Relaxed structures: Ti6VSb2

In Ti6VSb2, one Sb atom in 6 was replaced by Sn or Pb. All runs used one cell of 27 atoms, in which the atoms and the lattice relaxed.

Ti6VSb2 (P-62m), relaxed in r2SCAN+rVV10 (our DFT code):
{"group": "P-62m", "cell": {"a": 7.262, "c": 3.497}, "sites": [["Sb", "2c", "1/3", "2/3", 0], ["Ti", "3f", 0, 0.2406, 0], ["Ti", "3g", 0, 0.6112, 0.5], ["V", "1b", 0, 0, 0.5]]}

Ti6VSb2 (started in P-62m), relaxed in SCAN+rVV10 (VASP):
{"group": "P31m", "cell": {"a": 7.248, "c": 3.494}, "sites": [["Sb", "2b", "1/3", "2/3", 0.4989], ["Ti", "3c", 0, 0.3929, 0.9991], ["Ti", "3c", 0, 0.7599, 0.501], ["V", "1a", 0, 0, 0.0017]]}

Ti6VSb2 (P-62m), relaxed in HSE06 (our DFT code):
{"group": "P-62m", "cell": {"a": 7.255, "c": 3.487}, "sites": [["Sb", "2c", "1/3", "2/3", 0], ["Ti", "3f", 0, 0.76, 0], ["Ti", "3g", 0, 0.3869, 0.5], ["V", "1b", 0, 0, 0.5]]}

Sn substituting for Sb in Ti6VSb2 (P-62m), 1 in 6, relaxed in r2SCAN (our DFT code):
{"group": "R3", "cell": {"a": 12.632, "c": 10.525}, "sites": [["Sb", "3a", 0, 0, 0.4972], ["Sb", "3a", 0, 0, 0.836], ["Sb", "9b", 0.0001, 0.3338, 0.1666], ["Sn", "3a", 0, 0, 0.1668], ["Ti", "9b", 0.0796, 0.8268, 0.5002], ["Ti", "9b", 0.0799, 0.5864, 0.833], ["Ti", "9b", 0.0801, 0.8273, 0.8336], ["Ti", "9b", 0.2029, 0.0745, 0.6665], ["Ti", "9b", 0.2035, 0.4603, 0.9999], ["Ti", "9b", 0.2036, 0.4606, 0.6669], ["V", "9b", 0.0007, 0.667, 0.6667]]}

Sn substituting for Sb in Ti6VSb2 (P-62m), 1 in 6, relaxed in PBEsol (our DFT code):
{"group": "R3", "cell": {"a": 12.58, "c": 10.305}, "sites": [["Sb", "3a", 0, 0, 0.4968], ["Sb", "3a", 0, 0, 0.8363], ["Sb", "9b", 0.0001, 0.3337, 0.1666], ["Sn", "3a", 0, 0, 0.1668], ["Ti", "9b", 0.0804, 0.8281, 0.5002], ["Ti", "9b", 0.0805, 0.5859, 0.8331], ["Ti", "9b", 0.0805, 0.8285, 0.8335], ["Ti", "9b", 0.203, 0.0749, 0.6666], ["Ti", "9b", 0.2037, 0.4599, 0.6667], ["Ti", "9b", 0.2038, 0.4596, 0], ["V", "9b", 0.0005, 0.667, 0.6667]]}

Sn substituting for Sb in Ti6VSb2 (P-62m), 1 in 6, relaxed in r2SCAN+rVV10 (our DFT code):
{"group": "R3", "cell": {"a": 12.599, "c": 10.476}, "sites": [["Sb", "3a", 0, 0, 0.4972], ["Sb", "3a", 0, 0, 0.836], ["Sb", "9b", 0.0001, 0.3338, 0.1666], ["Sn", "3a", 0, 0, 0.1668], ["Ti", "9b", 0.0798, 0.827, 0.5003], ["Ti", "9b", 0.0801, 0.5863, 0.8329], ["Ti", "9b", 0.0802, 0.8276, 0.8336], ["Ti", "9b", 0.2027, 0.0741, 0.6665], ["Ti", "9b", 0.2034, 0.4606, 0.9999], ["Ti", "9b", 0.2034, 0.4608, 0.6668], ["V", "9b", 0.0006, 0.667, 0.6667]]}

Sn substituting for Sb in Ti6VSb2 (P-62m), 1 in 6, relaxed in SCAN+rVV10 (VASP):
{"group": "R3", "cell": {"a": 12.554, "c": 10.484}, "sites": [["Sb", "3a", 0, 0, 0.498], ["Sb", "3a", 0, 0, 0.8348], ["Sb", "9b", 0.0001, 0.3331, 0.4999], ["Sn", "3a", 0, 0, 0.1669], ["Ti", "9b", 0.0796, 0.8265, 0.5001], ["Ti", "9b", 0.0798, 0.5867, 0.834], ["Ti", "9b", 0.0803, 0.8273, 0.8329], ["Ti", "9b", 0.2016, 0.0713, 0.6666], ["Ti", "9b", 0.2019, 0.4634, 0.6663], ["Ti", "9b", 0.2019, 0.4626, 0.0003], ["V", "9b", 0.0025, 0.6674, 0.6666]]}

Sn substituting for Sb in Ti6VSb2 (P-62m), 1 in 6, relaxed in HSE06 (our DFT code):
{"group": "R3", "cell": {"a": 12.59, "c": 10.453}, "sites": [["Sb", "3a", 0, 0, 0.4964], ["Sb", "3a", 0, 0, 0.836], ["Sb", "9b", 0.001, 0.3334, 0.4999], ["Sn", "3a", 0, 0, 0.1674], ["Ti", "9b", 0.0784, 0.8264, 0.5001], ["Ti", "9b", 0.0789, 0.5857, 0.8327], ["Ti", "9b", 0.0805, 0.828, 0.8343], ["Ti", "9b", 0.2029, 0.0757, 0.6658], ["Ti", "9b", 0.2036, 0.4588, 0.0004], ["Ti", "9b", 0.2049, 0.4595, 0.6667], ["V", "9b", 0.002, 0.6682, 0.6668]]}

Pb substituting for Sb in Ti6VSb2 (P-62m), 1 in 6, relaxed in r2SCAN (our DFT code):
{"group": "R3", "cell": {"a": 12.656, "c": 10.542}, "sites": [["Pb", "3a", 0, 0, 0.167], ["Sb", "3a", 0, 0, 0.4971], ["Sb", "3a", 0, 0, 0.8358], ["Sb", "9b", 0.0002, 0.333, 0.8333], ["Ti", "9b", 0.0778, 0.5853, 0.8333], ["Ti", "9b", 0.0797, 0.8275, 0.8337], ["Ti", "9b", 0.0797, 0.827, 0.4999], ["Ti", "9b", 0.2026, 0.4576, 0.0019], ["Ti", "9b", 0.2029, 0.4582, 0.665], ["Ti", "9b", 0.2031, 0.0745, 0.6662], ["V", "9b", 0.0011, 0.6672, 0.6668]]}

Pb substituting for Sb in Ti6VSb2 (P-62m), 1 in 6, relaxed in PBEsol (our DFT code):
{"group": "R3", "cell": {"a": 12.609, "c": 10.315}, "sites": [["Pb", "3a", 0, 0, 0.8336], ["Sb", "3a", 0, 0, 0.1635], ["Sb", "3a", 0, 0, 0.5028], ["Sb", "9b", 0.0002, 0.3331, 0.4999], ["Ti", "9b", 0.0783, 0.5848, 0.5001], ["Ti", "9b", 0.0801, 0.8286, 0.5002], ["Ti", "9b", 0.0805, 0.8284, 0.1666], ["Ti", "9b", 0.2028, 0.4569, 0.6686], ["Ti", "9b", 0.2029, 0.4573, 0.3315], ["Ti", "9b", 0.2034, 0.075, 0.333], ["V", "9b", 0.0009, 0.667, 0.3334]]}

Pb substituting for Sb in Ti6VSb2 (P-62m), 1 in 6, relaxed in r2SCAN+rVV10 (our DFT code):
{"group": "R3", "cell": {"a": 12.622, "c": 10.494}, "sites": [["Pb", "3a", 0, 0, 0.1669], ["Sb", "3a", 0, 0, 0.4972], ["Sb", "3a", 0, 0, 0.8358], ["Sb", "9b", 0.0001, 0.333, 0.8333], ["Ti", "9b", 0.078, 0.5853, 0.8332], ["Ti", "9b", 0.0798, 0.8277, 0.8337], ["Ti", "9b", 0.0798, 0.8273, 0.5], ["Ti", "9b", 0.2025, 0.458, 0.0018], ["Ti", "9b", 0.2028, 0.4585, 0.665], ["Ti", "9b", 0.203, 0.0742, 0.6663], ["V", "9b", 0.001, 0.6671, 0.6668]]}

Pb substituting for Sb in Ti6VSb2 (P-62m), 1 in 6, relaxed in SCAN+rVV10 (VASP):
{"group": "R3", "cell": {"a": 12.596, "c": 10.473}, "sites": [["Pb", "3a", 0, 0, 0.8327], ["Sb", "3a", 0, 0, 0.1645], ["Sb", "3a", 0, 0, 0.5013], ["Sb", "9b", 0, 0.3341, 0.1662], ["Ti", "9b", 0.0781, 0.5855, 0.4993], ["Ti", "9b", 0.0791, 0.8267, 0.5001], ["Ti", "9b", 0.0807, 0.8282, 0.1688], ["Ti", "9b", 0.2019, 0.0712, 0.333], ["Ti", "9b", 0.2026, 0.4599, 0.3317], ["Ti", "9b", 0.2028, 0.46, 0.6676], ["V", "9b", 0.0007, 0.6684, 0.0004]]}

Pb substituting for Sb in Ti6VSb2 (P-62m), 1 in 6, relaxed in HSE06 (our DFT code):
{"group": "R3", "cell": {"a": 12.613, "c": 10.477}, "sites": [["Pb", "3a", 0, 0, 0.1679], ["Sb", "3a", 0, 0, 0.4962], ["Sb", "3a", 0, 0, 0.8356], ["Sb", "9b", 0.0015, 0.3345, 0.4998], ["Ti", "9b", 0.0763, 0.5836, 0.8331], ["Ti", "9b", 0.0783, 0.8261, 0.5002], ["Ti", "9b", 0.0793, 0.8282, 0.8343], ["Ti", "9b", 0.2026, 0.4555, 0.0025], ["Ti", "9b", 0.2031, 0.0757, 0.6654], ["Ti", "9b", 0.2048, 0.4573, 0.6645], ["V", "9b", 0.0024, 0.6673, 0.667]]}
